Relaxed structures: In2GaAlO6

One point defect at a time was put into In2GaAlO6: O vacancy (next to 1 Al); Al-on-In antisite; Ga-on-In antisite. The perfect cell has 30 atoms. Its lattice was held, and the atoms relaxed.

A neutral Al-on-In antisite in In2GaAlO6 (P-6m2), 30-atom cell, relaxed in PBEsol (VASP):
{"group": "P31m", "cell": {"a": 5.704, "c": 11.985}, "sites": [["Al", "1a", 0, 0, 0.2455], ["Al", "3c", 0, 0.3287, 0.0044], ["Ga", "3c", 0, 0.6699, 0.4954], ["In", "1a", 0, 0, 0.7536], ["In", "2b", "1/3", "2/3", 0.2458], ["In", "2b", "1/3", "2/3", 0.7543], ["O", "1a", 0, 0, 0.5069], ["O", "1a", 0, 0, 0.9958], ["O", "2b", "1/3", "2/3", 0.009], ["O", "2b", "1/3", "2/3", 0.49], ["O", "3c", 0, 0.3022, 0.162], ["O", "3c", 0, 0.3362, 0.8459], ["O", "3c", 0, 0.6631, 0.6628], ["O", "3c", 0, 0.6978, 0.3295]]}
